Crystal record: Ga5Al2P4Sb3 (R3m)

The starting structure is that of GaP (F-43m), with 2/7 of the Ga replaced by Al and 3/7 of the P replaced by Sb in one ordered arrangement.

Method
VASP relaxed the cell in r2SCAN, with PBE PAW potentials (Al, P, Ga_d, Sb), a 450 eV cutoff, Gaussian smearing of 0.02 eV. A copy was also relaxed with PBEsol (VASP) and the machine-learned potential PET-OMAD-S.

Computing times, on virtual CPUs of a shared Intel Xeon server
Method | k-points | One run
r2SCAN (VASP) | 7×7×7 | 4.7 min on 6 CPUs
PBEsol (VASP) | 7×7×7 | 3.2 min on 4 CPUs
PET-OMAD-S | n/a | under 1 s on 1 CPU
One run is the wall time to compute the 14-atom cell from scratch, at fixed geometry with those k-points, plus any analysis of its bands, orbitals and charges, which differs between methods.

The formation energy's elemental references include orthorhombic P.

Properties
Formation energy (eV/atom): r2SCAN gives −0.314, PBEsol gives −0.198, PET-OMAD-S gives −0.212
Volume per atom (Å³): r2SCAN gives 23.96, PBEsol gives 23.77, PET-OMAD-S gives 23.65
Bulk modulus (GPa): PET-OMAD-S gives 63

It has no band gap in r2SCAN.

Stability
At 0 K, PET-OMAD-S finds no imaginary vibration in a supercell of 56 atoms.

Structure
The crystal is trigonal (R3m). Its primitive cell in extended XYZ format, in Å:
14
Lattice="0 2.0353 -3.5253 0 -4.0707 0 -23.3783 0 2.3502" pbc="T T T"
Al -13.431 -2.035 -1.175
Al -2.976 -2.035 -1.175
P -20.913 -2.035 -1.175
P -17.838 0 0
P -7.391 0 0
P -0.617 -2.035 -1.175
Ga -23.278 -2.035 -1.175
Ga -20.206 0 0
Ga -17.135 -2.035 1.175
Ga -9.739 0 0
Ga -6.674 0 -2.35
Sb -14.485 -2.035 1.175
Sb -10.775 -2.035 -1.175
Sb -4.034 0 -2.35